Relaxed structures: W5Co

Hydrostatic pressure was applied to W5Co. The atoms and the lattice relaxed at each pressure.

W5Co (Cmmm), at 2.5 GPa, spin-polarized, relaxed in PBEsol (VASP):
{"group": "Cmmm", "cell": {"a": 3.158, "b": 12.967, "c": 4.347}, "sites": [["Co", "2a", 0, 0, 0], ["W", "2c", 0, 0.5, 0.5], ["W", "4i", 0, 0.3363, 0], ["W", "4j", 0, 0.1631, 0.5]]}

W5Co (Cmmm), at 5 GPa, spin-polarized, relaxed in PBEsol (VASP):
{"group": "Cmmm", "cell": {"a": 3.152, "b": 12.929, "c": 4.334}, "sites": [["Co", "2a", 0, 0, 0], ["W", "2c", 0, 0.5, 0.5], ["W", "4i", 0, 0.3365, 0], ["W", "4j", 0, 0.1632, 0.5]]}

W5Co (Cmmm), at 7.5 GPa, spin-polarized, relaxed in PBEsol (VASP):
{"group": "Cmmm", "cell": {"a": 3.146, "b": 12.892, "c": 4.322}, "sites": [["Co", "2a", 0, 0, 0], ["W", "2c", 0, 0.5, 0.5], ["W", "4i", 0, 0.3366, 0], ["W", "4j", 0, 0.1632, 0.5]]}
